Relaxed structures: La2Al2I

The amount of S in La2Al2I was varied, by putting it in place of one I atom in cells of 40 and 20 atoms. In each cell the atoms and the lattice relaxed.

La2Al2I (P63/mmc), relaxed in r2SCAN:
{"group": "P6_3/mmc", "cell": {"a": 4.398, "c": 17.802}, "sites": [["Al", "4f", "1/3", "2/3", 0.5065], ["I", "2c", "1/3", "2/3", 0.25], ["La", "4e", 0, 0, 0.1183]]}

S substituting for I in La2Al2I (P63/mmc), 12.5% S, relaxed in r2SCAN:
{"group": "P-6m2", "cell": {"a": 8.793, "c": 17.523}, "sites": [["Al", "2g", 0, 0, 0.2547], ["Al", "2i", "2/3", "1/3", 0.2327], ["Al", "6n", 0.1669, 0.3338, 0.2407], ["Al", "6n", 0.5008, 0.0016, 0.2534], ["I", "1f", "2/3", "1/3", 0.5], ["I", "3j", 0.002, 0.501, 0], ["I", "3k", 0.1666, 0.3331, 0.5], ["La", "2h", "1/3", "2/3", 0.1287], ["La", "2h", "1/3", "2/3", 0.3658], ["La", "6n", 0.3116, 0.1558, 0.1224], ["La", "6n", 0.3353, 0.1677, 0.3663], ["S", "1a", 0, 0, 0]]}

S substituting for I in La2Al2I (P63/mmc), 12.5% S, relaxed in PBEsol:
{"group": "P-6m2", "cell": {"a": 8.722, "c": 16.999}, "sites": [["Al", "2g", 0, 0, 0.2552], ["Al", "2i", "2/3", "1/3", 0.2331], ["Al", "6n", 0.1669, 0.3339, 0.2419], ["Al", "6n", 0.5008, 0.0017, 0.2534], ["I", "1f", "2/3", "1/3", 0.5], ["I", "3j", 0.0014, 0.5007, 0], ["I", "3k", 0.1666, 0.3332, 0.5], ["La", "2h", "1/3", "2/3", 0.1265], ["La", "2h", "1/3", "2/3", 0.3693], ["La", "6n", 0.3116, 0.1558, 0.1204], ["La", "6n", 0.3352, 0.1676, 0.3698], ["S", "1a", 0, 0, 0]]}

S substituting for I in La2Al2I (P63/mmc), 25% S, relaxed in r2SCAN:
{"group": "P-6m2", "cell": {"a": 4.373, "c": 34.968}, "sites": [["Al", "2g", 0, 0, 0.1214], ["Al", "2g", 0, 0, 0.3691], ["Al", "2h", "1/3", "2/3", 0.1125], ["Al", "2h", "1/3", "2/3", 0.3754], ["I", "1b", 0, 0, 0.5], ["I", "2h", "1/3", "2/3", 0.2443], ["La", "2i", "2/3", "1/3", 0.0529], ["La", "2i", "2/3", "1/3", 0.1769], ["La", "2i", "2/3", "1/3", 0.3119], ["La", "2i", "2/3", "1/3", 0.4326], ["S", "1a", 0, 0, 0]]}

S substituting for I in La2Al2I (P63/mmc), 25% S, relaxed in PBEsol:
{"group": "P-6m2", "cell": {"a": 4.338, "c": 33.933}, "sites": [["Al", "2g", 0, 0, 0.1214], ["Al", "2g", 0, 0, 0.3694], ["Al", "2h", "1/3", "2/3", 0.114], ["Al", "2h", "1/3", "2/3", 0.3754], ["I", "1b", 0, 0, 0.5], ["I", "2h", "1/3", "2/3", 0.2447], ["La", "2i", "2/3", "1/3", 0.0526], ["La", "2i", "2/3", "1/3", 0.1789], ["La", "2i", "2/3", "1/3", 0.3105], ["La", "2i", "2/3", "1/3", 0.4343], ["S", "1a", 0, 0, 0]]}
